Crystal record: V2RhC (P63/mmc)

The starting structure is a calculated one, made by putting other elements into a structure from the Materials Project or the Crystallography Open Database and relaxing it with the learned potential PET-OMat.

r2SCAN: meta-GGA DFT (our DFT code), gave the structure
HSE06: hybrid DFT (our DFT code), at the r2SCAN geometry
PBEsol: plane-wave DFT (our DFT code), relaxed for itself
PET-OMat-S: machine-learned potential, relaxed for itself

Computing times, on virtual CPUs of a shared AMD EPYC server
Method | k-points | One run
r2SCAN (our DFT code) | 14×14×3 | 33 s on 1 CPU
r2SCAN (VASP) | 14×14×3 | not given
PBEsol (our DFT code) | 14×14×3 | 22 s on 1 CPU
r2SCAN (our DFT code, second run) | 14×14×3 | 20 s on 1 CPU
HSE06 (our DFT code) | 13×13×3 | 36 s on 6 CPUs
PET-OMat-S | n/a | under 1 s on 1 CPU
PBEsol+DMFT (w2dynamics) | 14×14×4 | not given
One run is the wall time to compute the 8-atom cell from scratch, at fixed geometry with those k-points, plus any analysis of its bands, orbitals and charges, which differs between methods. DMFT's k-points and times are for primitive cells, which can have fewer atoms, and one run covers its bands and all the iterations of its loop.

The formation energy's elemental references include diamond-cubic C. HSE06 tends to make a metal's bands too wide and its moments too large, so a GGA is often nearer to measurement. The density of states is a broadened average over interpolated bands, and can be 20% or more from the value at the Fermi level itself.

The crystal is hexagonal (P63/mmc). Its primitive cell in POSCAR format:
V2RhC
1.0
2.853 0 0
-1.4265 2.4708 0
0 0 12.8905
C V Rh
2 4 2
Direct
0 0 0
0 0 0.5
0.3333 0.6667 0.5881
0.6667 0.3333 0.4119
0.6667 0.3333 0.0881
0.3333 0.6667 0.9119
0.3333 0.6667 0.25
0.6667 0.3333 0.75

Formation energy (eV/atom): r2SCAN gives −0.577, PBEsol gives −0.540, PET-OMat-S gives −0.518
Volume per atom (Å³): r2SCAN gives 11.36, PBEsol gives 11.16, PET-OMat-S gives 11.60
Bulk modulus (GPa): PBEsol gives 263, PET-OMat-S gives 229
Density of states at E_F (states/eV per atom): r2SCAN gives 0.74, HSE06 gives 0.54, PBEsol gives 0.78
Shear modulus (GPa): PBEsol gives 117, PET-OMat-S gives 105
Debye temperature from elasticity (K): PBEsol gives 567, PET-OMat-S gives 540
Highest phonon at Γ (cm⁻¹): PBEsol gives 730, PET-OMat-S gives 714

It has no band gap in r2SCAN, and the states at the Fermi level are mainly V d and Rh d. It has none in HSE06 either. Dynamical mean-field theory (PBEsol+DMFT in w2dynamics; U = 4.5 eV and J = 0.67 eV on Rh d; U = 4.9 eV and J = 0.64 eV on V d) describes the paramagnet at 600 K. Such results depend on U and J. The paramagnet is a Fermi liquid. It has a mass enhancement of 1.2 and no large unscreened d moment.

At 0 K, PBEsol finds no imaginary vibration at the zone centre.